Relaxed structures: GeSe

Biaxial strain was applied to a sheet of GeSe in its plane. Positive strain is tensile. Only the atoms relaxed in the strained cells.

A sheet of GeSe, relaxed in PBE (CP2K):
4
Lattice="3.9759 0 0 0 4.3631 0 0 0 15.7573" pbc="T T F"
Se 0.994 2.133 6.59
Ge 2.982 3.896 6.643
Ge 0.994 1.714 9.115
Se 2.982 4.315 9.168

A sheet of GeSe, -1.5% biaxial strain in its plane, relaxed in PBEsol (GPAW):
4
Lattice="3.8847 0 0 0 3.9846 0 0 0 15.7573" pbc="T T F"
Se 0.971 1.844 6.539
Ge 2.914 3.662 6.717
Ge 0.971 1.67 9.04
Se 2.914 3.836 9.219

A sheet of GeSe, -1.5% biaxial strain in its plane, relaxed in PBE (CP2K):
4
Lattice="3.9147 0 0 0 4.3022 0 0 0 15.7573" pbc="T T F"
Se 0.979 2.085 6.568
Ge 2.936 3.86 6.652
Ge 0.979 1.709 9.105
Se 2.936 4.236 9.189

A sheet of GeSe, +1.5% biaxial strain in its plane, relaxed in PBEsol (GPAW):
4
Lattice="4.003 0 0 0 4.1059 0 0 0 15.7573" pbc="T T F"
Se 1.001 1.949 6.57
Ge 3.002 3.724 6.702
Ge 1.001 1.671 9.055
Se 3.002 4.002 9.188

A sheet of GeSe, +1.5% biaxial strain in its plane, relaxed in PBE (CP2K):
4
Lattice="4.0339 0 0 0 4.4332 0 0 0 15.7573" pbc="T T F"
Se 1.008 2.188 6.613
Ge 3.025 3.938 6.634
Ge 1.008 1.721 9.124
Se 3.025 4.405 9.144

A sheet of GeSe, +3% biaxial strain in its plane, relaxed in PBEsol (GPAW):
4
Lattice="4.0622 0 0 0 4.1666 0 0 0 15.7573" pbc="T T F"
Se 1.016 2.002 6.586
Ge 3.047 3.756 6.696
Ge 1.016 1.672 9.061
Se 3.047 4.085 9.172

A sheet of GeSe, +3% biaxial strain in its plane, relaxed in PBE (CP2K):
4
Lattice="4.0935 0 0 0 4.4988 0 0 0 15.7573" pbc="T T F"
Se 1.023 2.241 6.633
Ge 3.07 3.975 6.628
Ge 1.023 1.726 9.13
Se 3.07 4.491 9.125
